Relaxed structures: MnPd

In MnPd, one Pd atom in 16 was replaced by V, Ge or As. All runs used one cell of 32 atoms, in which the atoms and the lattice relaxed.

V substituting for Pd in MnPd (P4/mmm), 1 in 16, spin-polarized, relaxed in r2SCAN:
{"group": "I-4m2", "cell": {"a": 8.209, "c": 14.178}, "sites": [["Mn", "8i", 0, 0.2468, 0.8755], ["Mn", "8i", 0, 0.2479, 0.3764], ["Mn", "8i", 0, 0.2501, 0.125], ["Mn", "8i", 0, 0.2584, 0.6284], ["Pd", "2a", 0, 0, 0], ["Pd", "2c", 0, 0.5, 0.25], ["Pd", "2d", 0, 0.5, 0.75], ["Pd", "4e", 0, 0, 0.253], ["Pd", "4f", 0, 0.5, 0.0007], ["Pd", "8g", 0.2486, 0.2486, 0.5], ["Pd", "8h", 0.2484, 0.2516, 0.25], ["V", "2b", 0, 0, 0.5]]}

Ge substituting for Pd in MnPd (P4/mmm), 1 in 16, spin-polarized, relaxed in r2SCAN:
{"group": "I4/mmm", "cell": {"a": 8.036, "c": 14.697}, "sites": [["Ge", "2a", 0, 0, 0], ["Mn", "16n", 0, 0.2503, 0.1284], ["Mn", "16n", 0, 0.2513, 0.3753], ["Pd", "2b", 0, 0, 0.5], ["Pd", "4c", 0, 0.5, 0], ["Pd", "4d", 0, 0.5, 0.25], ["Pd", "4e", 0, 0, 0.2532], ["Pd", "8f", 0.25, 0.25, 0.25], ["Pd", "8h", 0.2452, 0.2452, 0]]}

Ge substituting for Pd in MnPd (P4/mmm), 1 in 16, spin-polarized, relaxed in PBEsol:
{"group": "I4/mmm", "cell": {"a": 7.668, "c": 15.022}, "sites": [["Ge", "2a", 0, 0, 0], ["Mn", "16n", 0, 0.2504, 0.1283], ["Mn", "16n", 0, 0.2508, 0.3754], ["Pd", "2b", 0, 0, 0.5], ["Pd", "4c", 0, 0.5, 0], ["Pd", "4d", 0, 0.5, 0.25], ["Pd", "4e", 0, 0, 0.2523], ["Pd", "8f", 0.25, 0.25, 0.25], ["Pd", "8h", 0.2434, 0.2434, 0]]}

As substituting for Pd in MnPd (P4/mmm), 1 in 16, spin-polarized, relaxed in r2SCAN:
{"group": "I4/mmm", "cell": {"a": 8.082, "c": 14.596}, "sites": [["As", "2a", 0, 0, 0], ["Mn", "16n", 0, 0.251, 0.3748], ["Mn", "16n", 0, 0.2513, 0.1278], ["Pd", "2b", 0, 0, 0.5], ["Pd", "4c", 0, 0.5, 0], ["Pd", "4d", 0, 0.5, 0.25], ["Pd", "4e", 0, 0, 0.2528], ["Pd", "8f", 0.25, 0.25, 0.25], ["Pd", "8h", 0.2485, 0.2485, 0]]}

As substituting for Pd in MnPd (P4/mmm), 1 in 16, spin-polarized, relaxed in PBEsol:
{"group": "I4/mmm", "cell": {"a": 7.695, "c": 14.972}, "sites": [["As", "2a", 0, 0, 0], ["Mn", "16n", 0, 0.2505, 0.3751], ["Mn", "16n", 0, 0.2515, 0.1282], ["Pd", "2b", 0, 0, 0.5], ["Pd", "4c", 0, 0.5, 0], ["Pd", "4d", 0, 0.5, 0.25], ["Pd", "4e", 0, 0, 0.2519], ["Pd", "8f", 0.25, 0.25, 0.25], ["Pd", "8h", 0.2451, 0.2451, 0]]}
